Relaxed structures: MgCd2SeTe2

Films of MgCd2SeTe2 with (11-20) faces were cut to different thicknesses. Each has the bulk's composition, and bare surfaces. Indices refer to the conventional cell of the ordered crystal (P3m1). The in-plane lattice was held at the bulk's, and all atoms relaxed.

The (11-20) surface of MgCd2SeTe2 (P3m1), 4.5 Å film, relaxed in r2SCAN (VASP):
12
Lattice="11.0405 0 0 0 7.7915 0 0 0 15.2369" pbc="T T F"
Te 4.717 1.025 6.114
Te 8.472 3.739 6.157
Se 1.021 6.308 6.58
Cd 7.236 1.476 7.232
Mg 10.944 4.179 7.303
Cd 3.491 6.647 7.353
Mg 10.944 0.284 7.934
Cd 3.491 2.751 7.884
Cd 7.236 5.372 8.005
Se 1.021 2.413 8.657
Te 4.717 4.921 9.123
Te 8.472 7.635 9.08

The (11-20) surface of MgCd2SeTe2 (P3m1), 4.5 Å film, relaxed in PBEsol (VASP):
12
Lattice="10.9243 0 0 0 7.7488 0 0 0 15.2369" pbc="T T F"
Te 4.662 1.038 6.131
Te 8.385 3.679 6.16
Se 1.013 6.293 6.511
Cd 7.163 1.438 7.252
Mg 10.833 4.18 7.335
Cd 3.448 6.618 7.339
Mg 10.833 0.306 7.902
Cd 3.448 2.744 7.897
Cd 7.163 5.313 7.985
Se 1.013 2.418 8.725
Te 4.662 4.913 9.105
Te 8.385 7.553 9.077

The (11-20) surface of MgCd2SeTe2 (P3m1), 6.7 Å film, relaxed in r2SCAN (VASP):
18
Lattice="11.0405 0 0 0 7.7915 0 0 0 17.4738" pbc="T T F"
Te 4.478 1.332 6.195
Te 8.435 3.921 6.203
Se 0.889 6.395 6.589
Cd 7.167 1.55 6.866
Cd 3.44 6.678 6.948
Mg 0.016 4.071 7.002
Cd 3.686 2.339 8.737
Se 0.949 2.429 8.737
Cd 7.653 4.93 8.737
Te 4.76 4.988 8.737
Mg 0.205 7.654 8.737
Te 8.421 7.683 8.737
Mg 0.016 4.071 10.472
Cd 3.44 6.678 10.526
Cd 7.167 1.55 10.607
Se 0.889 6.395 10.884
Te 4.478 1.332 11.278
Te 8.435 3.921 11.271

The (11-20) surface of MgCd2SeTe2 (P3m1), 6.7 Å film, relaxed in PBEsol (VASP):
18
Lattice="10.9243 0 0 0 7.7488 0 0 0 17.4738" pbc="T T F"
Te 4.43 1.325 6.213
Te 8.317 3.909 6.214
Se 0.879 6.377 6.559
Cd 7.092 1.543 6.9
Mg 0.011 4.054 7.018
Cd 3.41 6.644 6.976
Cd 3.66 2.317 8.737
Se 0.955 2.404 8.737
Te 4.711 4.949 8.737
Cd 7.574 4.897 8.737
Mg 0.226 7.593 8.737
Te 8.334 7.626 8.737
Mg 0.011 4.054 10.455
Cd 3.41 6.644 10.498
Cd 7.092 1.543 10.574
Se 0.879 6.377 10.915
Te 4.43 1.325 11.26
Te 8.317 3.909 11.26

The (11-20) surface of MgCd2SeTe2 (P3m1), 8.9 Å film, relaxed in r2SCAN (VASP):
24
Lattice="11.0405 0 0 0 7.7915 0 0 0 19.7106" pbc="T T F"
Te 4.525 1.298 6.085
Te 8.437 3.902 6.115
Se 0.878 6.41 6.625
Cd 7.158 1.592 6.965
Cd 3.415 6.748 7.044
Mg 10.96 4.148 7.195
Cd 3.623 2.427 8.496
Cd 7.494 5.055 8.486
Mg 0.21 7.719 8.691
Se 0.93 2.477 8.84
Te 4.659 5.045 8.837
Te 8.434 7.719 8.802
Te 4.659 1.149 10.874
Te 8.434 3.823 10.909
Se 0.93 6.373 10.87
Mg 0.21 3.824 11.02
Cd 7.494 1.159 11.225
Cd 3.623 6.323 11.215
Mg 10.96 0.252 12.515
Cd 3.415 2.852 12.667
Cd 7.158 5.488 12.745
Se 0.878 2.514 13.085
Te 8.437 0.007 13.596
Te 4.525 5.194 13.625

The (11-20) surface of MgCd2SeTe2 (P3m1), 8.9 Å film, relaxed in PBEsol (VASP):
24
Lattice="10.9243 0 0 0 7.7488 0 0 0 19.7106" pbc="T T F"
Te 4.478 1.291 6.116
Te 8.328 3.881 6.134
Se 0.866 6.387 6.58
Cd 7.084 1.582 7.007
Cd 3.376 6.713 7.074
Mg 10.831 4.144 7.252
Cd 3.598 2.413 8.51
Cd 7.412 5.024 8.492
Mg 0.223 7.671 8.669
Te 4.609 5.015 8.848
Te 8.34 7.665 8.823
Se 0.936 2.456 8.871
Se 0.936 6.331 10.84
Te 4.609 1.141 10.863
Te 8.34 3.791 10.887
Mg 0.223 3.796 11.042
Cd 7.412 1.15 11.219
Cd 3.598 6.287 11.201
Mg 10.831 0.27 12.459
Cd 3.376 2.839 12.636
Cd 7.084 5.456 12.703
Se 0.866 2.512 13.131
Te 8.328 0.006 13.576
Te 4.478 5.165 13.594
